Nb2Pd3 (Immm)

Nb2Pd3 was built from Nb2Pt3 (Immm) by replacing Pt by Pd.

The DFT code relaxed the cell in r2SCAN, with the DFT code's soft PAW datasets, plane waves to 500 eV, Gaussian smearing of 0.1 eV. A copy was also relaxed with PBEsol and the machine-learned potential MACE-MPA-0.

Computing times, on virtual CPUs of a shared AMD EPYC server
Method | k-points | One run
r2SCAN | 12×12×12 | 1.8 min on 1 CPU
PBEsol | 12×12×12 | 94 s on 1 CPU
r2SCAN (second run) | 12×12×12 | 79 s on 1 CPU
MACE-MPA-0 | n/a | under 1 s on 1 CPU
One run is the wall time to compute the 5-atom cell from scratch, at fixed geometry with those k-points, plus any analysis of its bands, orbitals and charges, which differs between methods.

The density of states is a broadened average over interpolated bands, and can be 20% or more from the value at the Fermi level itself.

data_Nb2Pd3
_symmetry_space_group_name_H-M 'Immm'
_symmetry_Int_Tables_number 71
_cell_length_a 2.791
_cell_length_b 3.997
_cell_length_c 14.21
_cell_angle_alpha 90
_cell_angle_beta 90
_cell_angle_gamma 90
loop_
_atom_site_label
_atom_site_fract_x
_atom_site_fract_y
_atom_site_fract_z
Nb1 0 0 0.3942
Pd1 0 0 0
Pd2 0 0 0.1995

Property | r2SCAN | PBEsol | MACE-MPA-0
Formation energy (eV/atom) | −0.356 | −0.378 | −0.355
Volume per atom (Å³) | 15.85 | 15.52 | 16.11
Bulk modulus (GPa) | n/a | 217 | 179
Density of states at E_F (states/eV per atom) | 0.69 | 0.71 | n/a
Shear modulus (GPa) | n/a | 82 | 72
Debye temperature from elasticity (K) | n/a | 370 | 347
Highest phonon at Γ (cm⁻¹) | 208 | 213 | 178

It has no band gap in r2SCAN, and the states at the Fermi level are mainly Nb d and Pd d.

At 0 K, r2SCAN finds no imaginary vibration at the zone centre.